Crystal record: YNbNiZn (Pm)

The starting structure is that of CuZr (P2_1/m), with Zr replaced by equal parts of Y and Nb and Cu replaced by equal parts of Ni and Zn in one ordered arrangement.

We optimised the atoms and lattice with plane-wave PBE in VASP, keeping the symmetry. We then ran r2SCAN (VASP) on the result.

Computing times, on virtual CPUs of a shared server
Method | k-points | One run
PBE (VASP) | 12×9×8 | 5.6 min on 1 CPU
r2SCAN (VASP) | 12×9×8 | 5 min on 6 CPUs
One run is the wall time to compute the 4-atom cell from scratch, at fixed geometry with those k-points, plus any analysis of its bands, orbitals and charges, which differs between methods.

A machine-learned potential finds that this structure, once disturbed, distorts and gains at least 59 meV per atom. The density of states is a broadened average over interpolated bands, and can be 20% or more from the value at the Fermi level itself. The properties listed below are for a state with no moment on Ni. The Fermi velocity is from interpolated bands, which at times puts it 10 to 20% too low.

The crystal is monoclinic (Pm). Its primitive cell in POSCAR format:
YNbNiZn
1.0
3.339 0 0.1105
0 4.2416 0
-1.3682 0 5.105
Ni Zn Y Nb
1 1 1 1
Direct
0.0133 0 0.3382
0.0354 0.5 0.6303
0.6198 0 0.8269
0.3315 0.5 0.2046

Formation energy (eV/atom): PBE gives −0.048
Volume per atom (Å³): PBE gives 18.24
Density of states at E_F (states/eV per atom): PBE gives 1.03, r2SCAN gives 0.94
Mean Fermi velocity (10⁵ m/s): PBE gives 1.9, r2SCAN gives 2.0

It has no band gap in PBE, and the states at the Fermi level are mainly Nb d and Ni d. The machine-learned potential SevenNet-l3i5 has no result, as it relaxes the parent to another structure.